Computed properties of Cs2PbZn2S4 (C2/m)

The starting structure is a calculated one from the Alexandria database (agm004559973).

How was it computed?
Structure relaxed by HSE06 in our DFT code. Also run on that structure: r2SCAN+SOC (our DFT code) and the hybrid HSE03+SOC (our DFT code). Relaxed separately: r2SCAN (our DFT code).

Computing times, on virtual CPUs of a shared AMD EPYC server
Method | k-points | One run
HSE06 (our DFT code) | 7×4×7 | 2.8 min on 6 CPUs
HSE06 (VASP) | 4×2×4 | not given
r2SCAN (our DFT code) | 7×4×7 | 1.8 min on 2 CPUs
r2SCAN+SOC (our DFT code) | 7×4×7 | 2.9 min on 2 CPUs
HSE03+SOC (our DFT code) | 4×2×4 | 6.5 min on 4 CPUs
One run is the wall time to compute the 9-atom cell from scratch, at fixed geometry with those k-points, plus any analysis of its bands, orbitals and charges, which differs between methods. Semilocal runs correct the energies, forces and stresses of HSE06 (VASP) and HSE03+SOC (our DFT code) for a coarse k-mesh, and a single run's time leaves them out.

The formation energy's elemental references include the S8 molecule. HSE03 is the screened hybrid HSE with about the range that was first printed for it, which is shorter than HSE06's.

What does the calculation predict?
Property | HSE06 | r2SCAN | r2SCAN+SOC | HSE03+SOC
Band gap (eV) | 2.35 | 1.90 | 1.70 | 1.96
Formation energy (eV/atom) | −0.992 | −1.085 | n/a | n/a
Volume per atom (Å³) | 28.20 | 27.89 | n/a | n/a
Harmonic-mean electron mass (m_e) | n/a | 0.503 | n/a | 0.542
Harmonic-mean hole mass (m_e) | n/a | 1.19 | n/a | 1.14

In HSE06 the gap is indirect.

What is known of its stability?
At 0 K, PBEsol in our DFT code finds no imaginary vibration at the zone centre.

Where are the atoms?
The crystal is monoclinic (C2/m). Its primitive cell in extended XYZ format, in Å:
9
Lattice="0 4.117 0 -2.7837 0 7.6954 8.0119 -2.0585 0.0001" pbc="T T T"
S 2.892 0 1.116
S 2.336 2.058 6.58
S 6.853 0 1.766
S -1.625 2.058 5.929
Zn 5.165 0 0.22
Zn 0.063 2.058 7.476
Cs 0.57 0 4.128
Cs 4.658 2.058 3.567
Pb 0 0 0